Crystal record: LaCuZn (Imm2)

LaCuZn was modelled from CeCuZn (Imm2; itself made from CeCu2 by substitution) by replacing Ce by La.

Method
VASP relaxed the cell in PBE, with PBE PAW potentials (Cu, Zn, La), a 500 eV cutoff, Gaussian smearing of 0.1 eV. A copy was also relaxed with the machine-learned potential PET-OMat-S.

Computing times, on virtual CPUs of a shared server
Method | k-points | One run
PBE (VASP) | 9×9×9 | 2.2 min on 8 CPUs
PET-OMat-S | n/a | under 1 s on 1 CPU
One run is the wall time to compute the 6-atom cell from scratch, at fixed geometry with those k-points, plus any analysis of its bands, orbitals and charges, which differs between methods.

The density of states is a broadened average over interpolated bands, and can be 20% or more from the value at the Fermi level itself.

Structure
The crystal is orthorhombic (Imm2). Its primitive cell in JSON:
{"lattice_angstrom": [[-2.2777, 3.842, -3.6837], [2.2777, 3.842, 3.6837], [2.2777, -3.842, -3.6837]], "species": ["Cu", "Cu", "Zn", "Zn", "La", "La"], "fractional": [[0.4647, 0.6666, 0.7981], [0.8685, 0.6666, 0.2019], [0.034, 0.3332, 0.7008], [0.6324, 0.3332, 0.2992], [0.4671, 0.9671, 0.5], [0.0332, 0.0332, 0.0]]}

Properties
Formation energy (eV/atom): PBE gives −0.289, PET-OMat-S gives −0.298
Volume per atom (Å³): PBE gives 21.49, PET-OMat-S gives 21.30
Bulk modulus (GPa): PET-OMat-S gives 54
Density of states at E_F (states/eV per atom): PBE gives 0.78
Shear modulus (GPa): PET-OMat-S gives 16
Debye temperature from elasticity (K): PET-OMat-S gives 181

It has no band gap in PBE. PBE in the program GPAW has no result, as it didn't converge within the allowed steps. PBE+D3(BJ) in the program GPAW has no result, as it didn't converge within the allowed steps.

Stability
At 0 K, local-orbital PBE+D3(BJ) in the program CP2K finds no imaginary vibration at the zone centre.